Relaxed structures: SnSiO4

Biaxial strain was applied to SnSiO4 in the (001) plane. Positive strain is tensile. Indices refer to the conventional cell of the ordered crystal (Cmmm). On the tetragonal axes of the simpler crystal in which Si and Sn aren't told apart, (001) is of the type {001}. The atoms and the rest of the lattice relaxed, so that the only stress is the imposed one.

SnSiO4 (Cmmm), -0.75% biaxial strain in the (001) plane, relaxed in PBEsol (VASP):
{"group": "Cmmm", "cell": {"a": 6.228, "b": 6.389, "c": 2.972}, "sites": [["O", "4h", 0.2194, 0, 0.5], ["O", "4i", 0, 0.3226, 0], ["Si", "2c", 0, 0.5, 0.5], ["Sn", "2a", 0, 0, 0]]}

SnSiO4 (Cmmm), +0.75% biaxial strain in the (001) plane, relaxed in PBEsol (VASP):
{"group": "Cmmm", "cell": {"a": 6.322, "b": 6.485, "c": 2.942}, "sites": [["O", "4h", 0.2192, 0, 0.5], ["O", "4i", 0, 0.3235, 0], ["Si", "2c", 0, 0.5, 0.5], ["Sn", "2a", 0, 0, 0]]}

SnSiO4 (Cmmm), +1.5% biaxial strain in the (001) plane, relaxed in PBEsol (VASP):
{"group": "Cmmm", "cell": {"a": 6.37, "b": 6.533, "c": 2.928}, "sites": [["O", "4h", 0.219, 0, 0.5], ["O", "4i", 0, 0.3241, 0], ["Si", "2c", 0, 0.5, 0.5], ["Sn", "2a", 0, 0, 0]]}

SnSiO4 (Cmmm), +1.5% biaxial strain in the (001) plane, other dimensions held, relaxed in PBEsol (VASP):
{"group": "Cmmm", "cell": {"a": 6.37, "b": 6.533, "c": 2.956}, "sites": [["O", "4h", 0.2187, 0, 0.5], ["O", "4i", 0, 0.3241, 0], ["Si", "2c", 0, 0.5, 0.5], ["Sn", "2a", 0, 0, 0]]}
